Relaxed structures: WMo3N4

A uniaxial stress strained WMo3N4 along [010]. Positive strain is tensile. Indices refer to the conventional cell of the ordered crystal (C2/m). On the hexagonal axes of the simpler crystal in which Mo and W aren't told apart, [010] is of the type <11-20>. The atoms and the rest of the lattice relaxed, so that the only stress is the imposed one.

WMo3N4 (C2/m), -3% uniaxial strain along [010], relaxed in r2SCAN (VASP):
{"group": "C2/m", "cell": {"a": 12.484, "b": 2.768, "c": 4.989, "beta": 113.28}, "sites": [["Mo", "2d", 0, 0.5, 0.5], ["Mo", "4i", 0.2488, 0.5, 0.734], ["N", "4i", 0.1227, 0.5, 0.2906], ["N", "4i", 0.127, 0, 0.8019], ["W", "2a", 0, 0, 0]]}

WMo3N4 (C2/m), -3% uniaxial strain along [010], relaxed in PBEsol (VASP):
{"group": "C2/m", "cell": {"a": 12.421, "b": 2.749, "c": 4.951, "beta": 113.4}, "sites": [["Mo", "2d", 0, 0.5, 0.5], ["Mo", "4i", 0.2491, 0.5, 0.7485], ["N", "4i", 0.1245, 0.5, 0.294], ["N", "4i", 0.1249, 0, 0.7991], ["W", "2a", 0, 0, 0]]}

WMo3N4 (C2/m), -1.5% uniaxial strain along [010], relaxed in r2SCAN (VASP):
{"group": "C2/m", "cell": {"a": 12.446, "b": 2.811, "c": 4.969, "beta": 113.3}, "sites": [["Mo", "2d", 0, 0.5, 0.5], ["Mo", "4i", 0.2489, 0.5, 0.7333], ["N", "4i", 0.1226, 0.5, 0.2877], ["N", "4i", 0.1271, 0, 0.7996], ["W", "2a", 0, 0, 0]]}

WMo3N4 (C2/m), -1.5% uniaxial strain along [010], relaxed in PBEsol (VASP):
{"group": "C2/m", "cell": {"a": 12.381, "b": 2.791, "c": 4.928, "beta": 113.4}, "sites": [["Mo", "2d", 0, 0.5, 0.5], ["Mo", "4i", 0.2492, 0.5, 0.748], ["N", "4i", 0.1244, 0.5, 0.291], ["N", "4i", 0.125, 0, 0.7965], ["W", "2a", 0, 0, 0]]}

WMo3N4 (C2/m), +1.5% uniaxial strain along [010], relaxed in r2SCAN (VASP):
{"group": "C2/m", "cell": {"a": 12.366, "b": 2.896, "c": 4.933, "beta": 113.33}, "sites": [["Mo", "2d", 0, 0.5, 0.5], ["Mo", "4i", 0.2489, 0.5, 0.7323], ["N", "4i", 0.1224, 0.5, 0.2823], ["N", "4i", 0.1275, 0, 0.7953], ["W", "2a", 0, 0, 0]]}

WMo3N4 (C2/m), +1.5% uniaxial strain along [010], relaxed in PBEsol (VASP):
{"group": "C2/m", "cell": {"a": 12.304, "b": 2.876, "c": 4.886, "beta": 113.37}, "sites": [["Mo", "2d", 0, 0.5, 0.5], ["Mo", "4i", 0.2492, 0.5, 0.7468], ["N", "4i", 0.1241, 0.5, 0.2855], ["N", "4i", 0.1252, 0, 0.792], ["W", "2a", 0, 0, 0]]}

WMo3N4 (C2/m), +3% uniaxial strain along [010], relaxed in r2SCAN (VASP):
{"group": "C2/m", "cell": {"a": 12.331, "b": 2.939, "c": 4.911, "beta": 113.36}, "sites": [["Mo", "2d", 0, 0.5, 0.5], ["Mo", "4i", 0.249, 0.5, 0.7329], ["N", "4i", 0.1222, 0.5, 0.2796], ["N", "4i", 0.1274, 0, 0.7931], ["W", "2a", 0, 0, 0]]}

WMo3N4 (C2/m), +3% uniaxial strain along [010], relaxed in PBEsol (VASP):
{"group": "C2/m", "cell": {"a": 12.265, "b": 2.919, "c": 4.866, "beta": 113.36}, "sites": [["Mo", "2d", 0, 0.5, 0.5], ["Mo", "4i", 0.2492, 0.5, 0.7459], ["N", "4i", 0.1239, 0.5, 0.2826], ["N", "4i", 0.1254, 0, 0.7899], ["W", "2a", 0, 0, 0]]}

WMo3N4 (C2/m), +3% uniaxial strain along [010], other dimensions held, relaxed in r2SCAN (VASP):
{"group": "C2/m", "cell": {"a": 12.407, "b": 2.939, "c": 4.95, "beta": 113.31}, "sites": [["Mo", "2d", 0, 0.5, 0.5], ["Mo", "4i", 0.2489, 0.5, 0.7312], ["N", "4i", 0.1222, 0.5, 0.2805], ["N", "4i", 0.1275, 0, 0.7942], ["W", "2a", 0, 0, 0]]}

WMo3N4 (C2/m), +3% uniaxial strain along [010], other dimensions held, relaxed in PBEsol (VASP):
{"group": "C2/m", "cell": {"a": 12.343, "b": 2.919, "c": 4.906, "beta": 113.39}, "sites": [["Mo", "2d", 0, 0.5, 0.5], ["Mo", "4i", 0.2491, 0.5, 0.7452], ["N", "4i", 0.1237, 0.5, 0.2836], ["N", "4i", 0.1254, 0, 0.7912], ["W", "2a", 0, 0, 0]]}
